Relaxed structures: Pd3Cu2In2

Biaxial strain was applied to Pd3Cu2In2 in the (0001) plane. Positive strain is tensile. Indices refer to the conventional cell of the ordered crystal (R-3m). The atoms and the rest of the lattice relaxed, so that the only stress is the imposed one.

Pd3Cu2In2 (R-3m), relaxed in r2SCAN:
{"group": "R-3m", "cell": {"a": 4.474, "c": 19.137}, "sites": [["Cu", "6c", 0, 0, 0.1384], ["In", "6c", 0, 0, 0.4186], ["Pd", "3a", 0, 0, 0], ["Pd", "6c", 0, 0, 0.273]]}

Pd3Cu2In2 (R-3m), relaxed in PBEsol:
{"group": "R-3m", "cell": {"a": 4.443, "c": 19.004}, "sites": [["Cu", "6c", 0, 0, 0.1386], ["In", "6c", 0, 0, 0.4192], ["Pd", "3a", 0, 0, 0], ["Pd", "6c", 0, 0, 0.274]]}

Pd3Cu2In2 (R-3m), relaxed in HSE06:
{"group": "R-3m", "cell": {"a": 4.492, "c": 19.273}, "sites": [["Cu", "6c", 0, 0, 0.1382], ["In", "6c", 0, 0, 0.4171], ["Pd", "3a", 0, 0, 0], ["Pd", "6c", 0, 0, 0.273]]}

Pd3Cu2In2 (R-3m), relaxed in HSEsol:
{"group": "R-3m", "cell": {"a": 4.437, "c": 19.014}, "sites": [["Cu", "6c", 0, 0, 0.1386], ["In", "6c", 0, 0, 0.4182], ["Pd", "3a", 0, 0, 0], ["Pd", "6c", 0, 0, 0.2738]]}

Pd3Cu2In2 (R-3m), -1% biaxial strain in the (0001) plane, relaxed in r2SCAN:
{"group": "R-3m", "cell": {"a": 4.429, "c": 19.244}, "sites": [["Cu", "6c", 0, 0, 0.1393], ["In", "6c", 0, 0, 0.4196], ["Pd", "3a", 0, 0, 0], ["Pd", "6c", 0, 0, 0.274]]}

Pd3Cu2In2 (R-3m), -1% biaxial strain in the (0001) plane, relaxed in PBEsol:
{"group": "R-3m", "cell": {"a": 4.399, "c": 19.113}, "sites": [["Cu", "6c", 0, 0, 0.1394], ["In", "6c", 0, 0, 0.4202], ["Pd", "3a", 0, 0, 0], ["Pd", "6c", 0, 0, 0.2748]]}

Pd3Cu2In2 (R-3m), -1% biaxial strain in the (0001) plane, relaxed in HSE06:
{"group": "R-3m", "cell": {"a": 4.447, "c": 19.375}, "sites": [["Cu", "6c", 0, 0, 0.139], ["In", "6c", 0, 0, 0.4181], ["Pd", "3a", 0, 0, 0], ["Pd", "6c", 0, 0, 0.2738]]}

Pd3Cu2In2 (R-3m), -1% biaxial strain in the (0001) plane, relaxed in HSEsol:
{"group": "R-3m", "cell": {"a": 4.392, "c": 19.119}, "sites": [["Cu", "6c", 0, 0, 0.1393], ["In", "6c", 0, 0, 0.4191], ["Pd", "3a", 0, 0, 0], ["Pd", "6c", 0, 0, 0.2745]]}

Pd3Cu2In2 (R-3m), -0.5% biaxial strain in the (0001) plane, relaxed in r2SCAN:
{"group": "R-3m", "cell": {"a": 4.451, "c": 19.188}, "sites": [["Cu", "6c", 0, 0, 0.1388], ["In", "6c", 0, 0, 0.4191], ["Pd", "3a", 0, 0, 0], ["Pd", "6c", 0, 0, 0.2735]]}

Pd3Cu2In2 (R-3m), -0.5% biaxial strain in the (0001) plane, relaxed in PBEsol:
{"group": "R-3m", "cell": {"a": 4.421, "c": 19.055}, "sites": [["Cu", "6c", 0, 0, 0.139], ["In", "6c", 0, 0, 0.4197], ["Pd", "3a", 0, 0, 0], ["Pd", "6c", 0, 0, 0.2744]]}

Pd3Cu2In2 (R-3m), -0.5% biaxial strain in the (0001) plane, relaxed in HSE06:
{"group": "R-3m", "cell": {"a": 4.469, "c": 19.322}, "sites": [["Cu", "6c", 0, 0, 0.1386], ["In", "6c", 0, 0, 0.4176], ["Pd", "3a", 0, 0, 0], ["Pd", "6c", 0, 0, 0.2734]]}

Pd3Cu2In2 (R-3m), -0.5% biaxial strain in the (0001) plane, relaxed in HSEsol:
{"group": "R-3m", "cell": {"a": 4.414, "c": 19.064}, "sites": [["Cu", "6c", 0, 0, 0.1389], ["In", "6c", 0, 0, 0.4186], ["Pd", "3a", 0, 0, 0], ["Pd", "6c", 0, 0, 0.2742]]}

Pd3Cu2In2 (R-3m), +0.5% biaxial strain in the (0001) plane, relaxed in r2SCAN:
{"group": "R-3m", "cell": {"a": 4.496, "c": 19.091}, "sites": [["Cu", "6c", 0, 0, 0.1379], ["In", "6c", 0, 0, 0.4181], ["Pd", "3a", 0, 0, 0], ["Pd", "6c", 0, 0, 0.2725]]}

Pd3Cu2In2 (R-3m), +0.5% biaxial strain in the (0001) plane, relaxed in PBEsol:
{"group": "R-3m", "cell": {"a": 4.465, "c": 18.957}, "sites": [["Cu", "6c", 0, 0, 0.1383], ["In", "6c", 0, 0, 0.4188], ["Pd", "3a", 0, 0, 0], ["Pd", "6c", 0, 0, 0.2736]]}

Pd3Cu2In2 (R-3m), +0.5% biaxial strain in the (0001) plane, relaxed in HSE06:
{"group": "R-3m", "cell": {"a": 4.514, "c": 19.227}, "sites": [["Cu", "6c", 0, 0, 0.1378], ["In", "6c", 0, 0, 0.4166], ["Pd", "3a", 0, 0, 0], ["Pd", "6c", 0, 0, 0.2726]]}

Pd3Cu2In2 (R-3m), +0.5% biaxial strain in the (0001) plane, relaxed in HSEsol:
{"group": "R-3m", "cell": {"a": 4.459, "c": 18.967}, "sites": [["Cu", "6c", 0, 0, 0.1382], ["In", "6c", 0, 0, 0.4178], ["Pd", "3a", 0, 0, 0], ["Pd", "6c", 0, 0, 0.2735]]}

Pd3Cu2In2 (R-3m), +1% biaxial strain in the (0001) plane, relaxed in r2SCAN:
{"group": "R-3m", "cell": {"a": 4.518, "c": 19.049}, "sites": [["Cu", "6c", 0, 0, 0.1375], ["In", "6c", 0, 0, 0.4176], ["Pd", "3a", 0, 0, 0], ["Pd", "6c", 0, 0, 0.2721]]}

Pd3Cu2In2 (R-3m), +1% biaxial strain in the (0001) plane, relaxed in PBEsol:
{"group": "R-3m", "cell": {"a": 4.487, "c": 18.914}, "sites": [["Cu", "6c", 0, 0, 0.1379], ["In", "6c", 0, 0, 0.4184], ["Pd", "3a", 0, 0, 0], ["Pd", "6c", 0, 0, 0.2732]]}

Pd3Cu2In2 (R-3m), +1% biaxial strain in the (0001) plane, relaxed in HSE06:
{"group": "R-3m", "cell": {"a": 4.537, "c": 19.187}, "sites": [["Cu", "6c", 0, 0, 0.1375], ["In", "6c", 0, 0, 0.4161], ["Pd", "3a", 0, 0, 0], ["Pd", "6c", 0, 0, 0.2722]]}

Pd3Cu2In2 (R-3m), +1% biaxial strain in the (0001) plane, relaxed in HSEsol:
{"group": "R-3m", "cell": {"a": 4.481, "c": 18.925}, "sites": [["Cu", "6c", 0, 0, 0.1379], ["In", "6c", 0, 0, 0.4173], ["Pd", "3a", 0, 0, 0], ["Pd", "6c", 0, 0, 0.2731]]}

Pd3Cu2In2 (R-3m), +1% biaxial strain in the (0001) plane, other dimensions held, relaxed in r2SCAN:
{"group": "R-3m", "cell": {"a": 4.518, "c": 19.138}, "sites": [["Cu", "6c", 0, 0, 0.1374], ["In", "6c", 0, 0, 0.4172], ["Pd", "3a", 0, 0, 0], ["Pd", "6c", 0, 0, 0.2718]]}

Pd3Cu2In2 (R-3m), +1% biaxial strain in the (0001) plane, other dimensions held, relaxed in PBEsol:
{"group": "R-3m", "cell": {"a": 4.487, "c": 19.004}, "sites": [["Cu", "6c", 0, 0, 0.1379], ["In", "6c", 0, 0, 0.4181], ["Pd", "3a", 0, 0, 0], ["Pd", "6c", 0, 0, 0.2729]]}

Pd3Cu2In2 (R-3m), +1% biaxial strain in the (0001) plane, other dimensions held, relaxed in HSE06:
{"group": "R-3m", "cell": {"a": 4.537, "c": 19.273}, "sites": [["Cu", "6c", 0, 0, 0.1374], ["In", "6c", 0, 0, 0.4157], ["Pd", "3a", 0, 0, 0], ["Pd", "6c", 0, 0, 0.2718]]}

Pd3Cu2In2 (R-3m), +1% biaxial strain in the (0001) plane, other dimensions held, relaxed in HSEsol:
{"group": "R-3m", "cell": {"a": 4.481, "c": 19.019}, "sites": [["Cu", "6c", 0, 0, 0.1378], ["In", "6c", 0, 0, 0.417], ["Pd", "3a", 0, 0, 0], ["Pd", "6c", 0, 0, 0.2729]]}
